Relaxed structures from a DFT study of a vacancy on Mg's site in MgO (Fm-3m)

They can include metastable forms, forms that only their symmetry keeps from distorting, and reference structures, such as a clean host or a free molecule. Many lattices were held, and may come from another functional.

A supercell with the defect (31 Mg and 32 O atoms, charge -2), relaxed in r2SCAN:
63
Lattice="0 8.3859 0 -8.3859 0 0 0 0 8.3859" pbc="T T T"
O -6.161 0 0.001
Mg -4.191 0 0.001
O -2.221 0 0.001
Mg -6.344 2.04 0.001
Mg -2.038 2.04 0.001
O -4.191 2.118 0
O -8.384 2.223 0.002
Mg -8.385 4.193 0
O -6.266 4.193 0
Mg -4.192 4.192 -0.001
O -2.118 4.193 0
O -8.384 6.163 0.001
Mg -6.345 6.346 0.001
O -4.192 6.266 0
Mg -2.038 6.346 0.001
Mg -6.345 0 2.041
Mg -2.038 0 2.041
Mg -8.385 2.04 2.041
Mg -8.385 6.346 2.041
O -4.192 -0.001 2.119
O -6.286 2.099 2.099
Mg -4.192 2.081 2.082
O -2.098 2.098 2.099
Mg -6.303 4.192 2.082
O -4.192 4.192 2.105
Mg -2.082 4.192 2.082
O 0.001 4.193 2.119
O -6.286 6.287 2.099
Mg -4.192 6.303 2.082
O -2.098 6.287 2.099
O -8.385 0 2.225
Mg -8.385 0 4.196
O -6.266 -0.001 4.194
Mg -4.192 -0.001 4.193
O -2.118 -0.001 4.194
Mg -6.303 2.081 4.193
O -4.192 2.105 4.193
Mg -2.082 2.081 4.193
O 0.001 2.118 4.194
O -6.279 4.192 4.193
Mg -4.193 4.192 4.192
O -2.106 4.192 4.193
Mg 0.001 4.192 4.193
Mg -6.303 6.303 4.194
O -4.192 6.279 4.193
Mg -2.082 6.303 4.193
O 0.001 6.266 4.194
O -8.384 0 6.165
Mg -6.345 0 6.348
O -4.192 -0.001 6.267
Mg -2.038 0 6.348
Mg -8.385 2.04 6.349
O -6.286 2.098 6.288
Mg -4.192 2.081 6.303
O -2.098 2.098 6.288
Mg -6.303 4.193 6.303
O -4.192 4.192 6.279
Mg -2.082 4.193 6.303
O 0.001 4.193 6.267
Mg -8.385 6.346 6.348
O -6.286 6.287 6.288
Mg -4.192 6.303 6.303
O -2.098 6.287 6.288

A supercell with the defect (107 Mg and 108 O atoms, charge -2), relaxed in r2SCAN:
215
Lattice="0 12.5789 0 -12.5789 0 0 0 0 12.5789" pbc="T T T"
O -10.341 0 0
Mg -8.368 0 0
O -6.289 0 0
Mg -4.211 0 0
O -2.238 0 0
Mg -10.55 2.029 0
Mg -2.029 2.029 0
O -8.366 2.112 0
Mg -6.289 2.102 0
O -4.212 2.112 0
O 0 2.238 0
O -10.466 4.212 0
Mg -8.396 4.183 0
O -6.289 4.201 0
Mg -4.183 4.183 0
O -2.112 4.212 0
Mg 0 4.211 0
Mg -10.476 6.289 0
O -8.377 6.289 0
Mg -6.289 6.289 0
O -4.201 6.289 0
Mg -2.102 6.289 0
O 0 6.289 0
O -10.466 8.366 0
Mg -8.396 8.396 0
O -6.289 8.377 0
Mg -4.183 8.396 0
O -2.112 8.366 0
Mg 0 8.368 0
O 0 10.341 0
Mg -10.55 10.549 0
O -8.366 10.466 0
Mg -6.289 10.476 0
O -4.212 10.466 0
Mg -2.029 10.549 0
Mg -10.55 0 2.029
Mg -2.029 0 2.029
Mg 0 2.029 2.029
Mg 0 10.549 2.029
O -8.366 0 2.112
Mg -6.289 0 2.103
O -4.212 0 2.113
O -10.48 2.099 2.099
Mg -8.397 2.085 2.085
O -6.289 2.101 2.101
Mg -4.181 2.085 2.085
O -2.099 2.099 2.099
Mg -10.493 4.181 2.085
O -8.384 4.195 2.101
Mg -6.289 4.189 2.094
O -4.195 4.195 2.101
Mg -2.085 4.181 2.085
O 0 4.212 2.113
O -10.477 6.289 2.101
Mg -8.389 6.289 2.094
O -6.289 6.289 2.101
Mg -4.189 6.289 2.094
O -2.101 6.289 2.101
Mg 0 6.289 2.103
Mg -10.494 8.397 2.085
O -8.384 8.384 2.101
Mg -6.289 8.389 2.094
O -4.195 8.384 2.101
Mg -2.085 8.397 2.085
O 0 8.366 2.113
O -10.48 10.48 2.099
Mg -8.397 10.494 2.085
O -6.289 10.478 2.101
Mg -4.181 10.494 2.085
O -2.099 10.48 2.099
O 0 0 2.238
O -10.466 0 4.212
Mg -8.396 0 4.183
O -6.289 0 4.202
Mg -4.183 0 4.183
O -2.112 0 4.213
Mg 0 0 4.211
Mg -10.493 2.085 4.181
O -8.384 2.101 4.195
Mg -6.289 2.094 4.189
O -4.195 2.101 4.195
Mg -2.085 2.085 4.182
O 0 2.112 4.212
O -10.478 4.195 4.195
Mg -8.39 4.188 4.188
O -6.289 4.195 4.195
Mg -4.188 4.188 4.189
O -2.101 4.195 4.195
Mg 0 4.183 4.183
Mg -10.485 6.289 4.189
O -8.383 6.289 4.195
Mg -6.289 6.289 4.191
O -4.195 6.289 4.195
Mg -2.094 6.289 4.189
O 0 6.289 4.202
O -10.478 8.384 4.195
Mg -8.39 8.39 4.189
O -6.289 8.384 4.195
Mg -4.188 8.39 4.189
O -2.101 8.384 4.195
Mg 0 8.396 4.183
Mg -10.494 10.494 4.182
O -8.384 10.478 4.195
Mg -6.289 10.485 4.189
O -4.195 10.478 4.195
Mg -2.085 10.494 4.182
O 0 10.466 4.213
Mg -10.476 0 6.29
O -8.377 0 6.29
Mg -6.289 0 6.29
O -4.201 0 6.29
Mg -2.102 0 6.29
O 0 0 6.29
O -10.477 2.101 6.29
Mg -8.389 2.094 6.29
O -6.289 2.1 6.29
Mg -4.189 2.094 6.289
O -2.101 2.101 6.29
Mg 0 2.102 6.29
Mg -10.485 4.189 6.29
O -8.383 4.195 6.29
Mg -6.289 4.191 6.29
O -4.195 4.195 6.29
Mg -2.094 4.189 6.29
O 0 4.201 6.29
O -10.478 6.289 6.29
Mg -8.387 6.289 6.29
O -6.289 6.289 6.29
Mg -4.191 6.289 6.29
O -2.1 6.289 6.29
Mg 0 6.289 6.29
Mg -10.484 8.39 6.29
O -8.383 8.384 6.29
Mg -6.289 8.388 6.29
O -4.195 8.384 6.29
Mg -2.094 8.39 6.29
O 0 8.377 6.29
O -10.478 10.478 6.29
Mg -8.389 10.485 6.29
O -6.289 10.478 6.29
Mg -4.189 10.485 6.29
O -2.101 10.478 6.29
Mg 0 10.476 6.29
O -10.466 0 8.367
Mg -8.396 0 8.396
O -6.289 0 8.378
Mg -4.183 0 8.396
O -2.112 0 8.367
Mg 0 0 8.368
Mg -10.493 2.085 8.398
O -8.384 2.101 8.384
Mg -6.289 2.094 8.39
O -4.195 2.101 8.384
Mg -2.085 2.085 8.397
O 0 2.112 8.367
O -10.478 4.195 8.384
Mg -8.39 4.188 8.391
O -6.289 4.195 8.384
Mg -4.188 4.188 8.39
O -2.101 4.195 8.384
Mg 0 4.183 8.396
Mg -10.485 6.289 8.39
O -8.383 6.289 8.384
Mg -6.289 6.289 8.388
O -4.195 6.289 8.384
Mg -2.094 6.289 8.39
O 0 6.289 8.378
O -10.478 8.384 8.384
Mg -8.39 8.39 8.391
O -6.289 8.384 8.384
Mg -4.188 8.39 8.391
O -2.101 8.384 8.384
Mg 0 8.396 8.396
Mg -10.493 10.494 8.398
O -8.384 10.478 8.384
Mg -6.289 10.485 8.39
O -4.195 10.478 8.384
Mg -2.085 10.494 8.398
O 0 10.466 8.367
O 0 0 10.341
Mg -10.55 0 10.55
O -8.366 0 10.467
Mg -6.289 0 10.477
O -4.212 0 10.467
Mg -2.029 0 10.55
Mg 0 2.029 10.55
O -10.48 2.099 10.48
Mg -8.397 2.085 10.494
O -6.289 2.101 10.478
Mg -4.181 2.085 10.494
O -2.099 2.099 10.48
Mg -10.493 4.181 10.494
O -8.384 4.195 10.478
Mg -6.289 4.189 10.485
O -4.195 4.195 10.478
Mg -2.085 4.181 10.494
O 0 4.212 10.467
O -10.477 6.289 10.478
Mg -8.389 6.289 10.485
O -6.289 6.289 10.479
Mg -4.189 6.289 10.485
O -2.101 6.289 10.478
Mg 0 6.289 10.477
Mg -10.493 8.397 10.494
O -8.384 8.384 10.478
Mg -6.289 8.39 10.485
O -4.195 8.384 10.478
Mg -2.085 8.397 10.494
O 0 8.366 10.467
O -10.48 10.48 10.48
Mg -8.397 10.494 10.494
O -6.289 10.478 10.478
Mg -4.181 10.494 10.494
O -2.099 10.48 10.48
Mg 0 10.549 10.55

A supercell with the defect (31 Mg and 32 O atoms, charge -2), relaxed in HSE06 with r2SCAN's correction to the forces for the k-mesh:
63
Lattice="0 8.3936 0 -8.3936 0 0 0 0 8.3936" pbc="T T T"
O -6.166 0 0.001
Mg -4.195 0 0.001
O -2.224 0 0.001
Mg -6.351 2.041 0.001
Mg -2.04 2.041 0.001
O -4.195 2.121 0
O -8.392 2.226 0.001
Mg -8.393 4.197 0
O -6.271 4.197 0
Mg -4.196 4.196 0
O -2.121 4.197 0
O -8.392 6.168 0.001
O -4.196 6.271 0
Mg -6.351 6.353 0.001
Mg -2.04 6.352 0.001
Mg -6.351 0 2.043
Mg -2.04 0 2.043
Mg -8.393 2.041 2.042
Mg -8.393 6.353 2.043
O -6.292 2.1 2.101
Mg -4.196 2.083 2.084
O -2.1 2.1 2.101
Mg -6.309 4.196 2.084
O -4.196 4.196 2.108
Mg -2.084 4.196 2.084
O 0.001 4.197 2.122
O -6.292 6.293 2.101
Mg -4.196 6.308 2.084
O -2.1 6.293 2.101
O -4.196 8.393 2.122
O -8.392 0 2.228
Mg -8.393 0 4.199
O -6.271 -0.001 4.198
Mg -4.196 -0.001 4.197
O -2.121 -0.001 4.198
Mg -6.309 2.083 4.197
O -4.196 2.107 4.197
Mg -2.083 2.083 4.197
O 0.001 2.121 4.198
O -6.285 4.196 4.197
Mg -4.196 4.196 4.196
O -2.108 4.196 4.197
Mg 0.001 4.196 4.197
Mg -6.309 6.309 4.197
O -4.196 6.284 4.197
Mg -2.083 6.309 4.197
O 0.001 6.271 4.198
O -8.392 0 6.169
O -4.195 -0.001 6.272
O -6.292 2.1 6.294
Mg -4.196 2.083 6.309
O -2.099 2.1 6.294
O -8.393 4.197 6.272
Mg -6.309 4.196 6.309
O -4.196 4.196 6.285
Mg -2.083 4.196 6.309
O -6.292 6.293 6.294
Mg -4.196 6.309 6.309
O -2.1 6.293 6.294
Mg -6.351 0 6.354
Mg -2.04 0 6.354
Mg -8.392 2.041 6.354
Mg -8.392 6.353 6.354

A supercell with the defect (31 Mg and 32 O atoms, charge -2), relaxed in PBEsol with r2SCAN's correction to the forces for the k-mesh:
63
Lattice="0 8.4158 0 -8.4158 0 0 0 0 8.4158" pbc="T T T"
O -6.184 0 0.001
Mg -4.206 0 0
O -2.228 0 0.001
Mg -6.367 2.047 0.001
Mg -2.045 2.047 0.001
O -4.206 2.126 0
O -8.414 2.23 0.001
Mg -8.415 4.208 0
O -6.288 4.208 0
Mg -4.207 4.207 -0.001
O -2.126 4.208 0
O -8.414 6.186 0.001
O -4.207 6.288 0
Mg -6.367 6.369 0.001
Mg -2.046 6.369 0.001
Mg -6.367 0 2.048
Mg -2.045 0 2.048
Mg -8.415 2.047 2.048
Mg -8.415 6.369 2.048
O -6.308 2.106 2.107
Mg -4.207 2.089 2.089
O -2.105 2.106 2.107
Mg -6.325 4.207 2.089
O -4.207 4.207 2.113
Mg -2.089 4.207 2.089
O 0.001 4.208 2.127
O -6.308 6.309 2.107
Mg -4.207 6.325 2.09
O -2.106 6.309 2.107
O -4.207 8.415 2.127
O -8.415 0 2.232
Mg -8.415 0 4.21
O -6.288 -0.001 4.209
Mg -4.207 -0.001 4.208
O -2.126 -0.001 4.209
Mg -6.326 2.089 4.209
O -4.207 2.113 4.208
Mg -2.089 2.089 4.208
O 0.001 2.126 4.209
O -6.301 4.207 4.208
Mg -4.207 4.207 4.207
O -2.113 4.207 4.208
Mg 0.001 4.207 4.208
Mg -6.326 6.325 4.208
O -4.207 6.301 4.208
Mg -2.089 6.325 4.208
O 0.001 6.288 4.209
O -8.414 0 6.188
O -4.206 -0.001 6.289
O -6.308 2.106 6.31
Mg -4.207 2.089 6.325
O -2.105 2.106 6.31
Mg -6.326 4.207 6.325
O -4.207 4.207 6.301
Mg -2.089 4.207 6.325
O 0.001 4.208 6.289
O -6.308 6.309 6.31
Mg -4.207 6.325 6.325
O -2.105 6.309 6.31
Mg -6.367 0 6.371
Mg -2.045 0 6.371
Mg -8.415 2.047 6.371
Mg -8.415 6.369 6.371
